HfNb2S6 (P-3m1)

This crystal was modelled from HfZr2O6 (P-3m1; itself made from ZrO2 by substitution) by replacing O by S, then replacing Zr by Nb.

How was it computed?
Structure relaxed by r2SCAN in the program VASP. Relaxed separately: PBEsol (VASP).

Computing times, on virtual CPUs of a shared Intel Xeon server
Method | k-points | One run
r2SCAN (VASP) | 8×8×4 | not given
r2SCAN (GPAW) | 8×8×4 | 6.8 min on 8 CPUs
PBEsol (VASP) | 8×8×4 | not given
HSEsol (VASP) | 4×4×2 | not given
One run is the wall time to compute the 9-atom cell from scratch, at fixed geometry with those k-points, plus any analysis of its bands, orbitals and charges, which differs between methods.

A machine-learned potential finds that this structure, once disturbed, distorts and gains at least 280 meV per atom. The formation energy's elemental references include the S8 molecule. The density of states is a broadened average over interpolated bands, and can be 20% or more from the value at the Fermi level itself.

Where are the atoms?
The crystal is trigonal (P-3m1). Its primitive cell in JSON:
{"lattice_angstrom": [[4.5631, 0.0, 0.0], [-2.2815, 3.9518, 0.0], [0.0, 0.0, 8.7701]], "species": ["S", "S", "S", "S", "S", "S", "Nb", "Nb", "Hf"], "fractional": [[0.6667, 0.3333, 0.9315], [0.0, 0.0, 0.7013], [0.3333, 0.6667, 0.6347], [0.6667, 0.3333, 0.3653], [0.0, 0.0, 0.2987], [0.3333, 0.6667, 0.0685], [0.6667, 0.3333, 0.6396], [0.3333, 0.6667, 0.3604], [0.0, 0.0, 0.0]]}

What does the calculation predict?
Property | Method and value
Formation energy (eV/atom) | r2SCAN gives −1.018, PBEsol gives −0.981
Volume per atom (Å³) | r2SCAN gives 17.57, PBEsol gives 16.64
Density of states at E_F (states/eV per atom) | r2SCAN gives 0.33, PBEsol gives 0.35

It has no band gap in r2SCAN, and the states at the Fermi level are mainly Nb d and S p.

What is known of its stability?
At 0 K, PBEsol finds it unstable, with imaginary vibration at the zone centre (down to 42i cm⁻¹).